Crystal record: La2Au3AlSn4 (P-4m2)

This crystal was built from La2Ag3AlSn4 (P-4m2) by replacing Ag by Au.

How was it computed?
Structure relaxed by PBEsol in the program VASP. Also run on that structure: the hybrid HSE06 (VASP). Relaxed separately: the machine-learned potential PET-OMAD-S and r2SCAN (GPAW).

Computing times, on virtual CPUs of a shared Intel Xeon server
Method | k-points | One run
PBEsol (VASP) | 7×7×3 | not given
r2SCAN (GPAW) | 7×7×3 | 33 min on 8 CPUs
mTASK (VASP) | 7×7×3 | not given
HSE06 (VASP) | 8×8×4 | not given
PET-OMAD-S | n/a | under 1 s on 1 CPU
One run is the wall time to compute the 10-atom cell from scratch, at fixed geometry with those k-points, plus any analysis of its bands, orbitals and charges, which differs between methods. HSE06 (VASP) takes its exact exchange from every second k-point along each axis.

A machine-learned potential finds that this structure, once disturbed, distorts and gains at least 32 meV per atom. Optical values are for the mean permittivity over polarisations, from direct transitions, broadened by 0.1 eV or more, and lack excitons, local fields and phonons. They have a k-mesh of their own (10×10×4), which can leave them a few per cent off. Free electrons have Gaussian fillings of 0.2 eV here, and an assumed damping of 0.1 eV. In tests on known metals, the reflectance of orange or red light was typically 5 points off, but up to 30 in coloured ones such as copper and gold. In tests on known crystals, the index and extinction at 193 nm were typically 0.1 off, and at times 0.6. HSE06 tends to make a metal's bands too wide and its moments too large, so a GGA is often nearer to measurement. The density of states is a broadened average over interpolated bands, and can be 20% or more from the value at the Fermi level itself.

Where are the atoms?
{"space_group": "P-4m2 (No. 115)", "abc_angstrom": [4.577, 4.577, 11.356], "angles": [90, 90, 90], "sites": [["Al", "1b", 0.5, 0.5, 0], ["Au", "1a", 0, 0, 0], ["Au", "2g", 0.5, 0, 0.362], ["Sn", "1c", 0.5, 0.5, 0.5], ["Sn", "1d", 0, 0, 0.5], ["Sn", "2g", 0.5, 0, 0.1328], ["La", "2g", 0, 0.5, 0.2437]]}

What does the calculation predict?
Property | Method and value
Formation energy (eV/atom) | PBEsol gives −0.592, PET-OMAD-S gives −0.573, r2SCAN gives −0.597
Volume per atom (Å³) | PBEsol gives 23.78, PET-OMAD-S gives 23.78, r2SCAN gives 24.49
Reflectance at 589 nm (%) | PBEsol gives 59.3
Refractive index at 589 nm | PBEsol gives 3.18
Extinction coefficient at 193 nm | PBEsol gives 2.13
Density of states at E_F (states/eV per atom) | PBEsol gives 0.28, HSE06 gives 0.20, r2SCAN gives 0.26

It has no band gap in PBEsol. It has none in HSE06 either.

What is known of its stability?
At 0 K, PET-OMAD-S finds it unstable, with imaginary vibration at the zone centre (down to 62i cm⁻¹).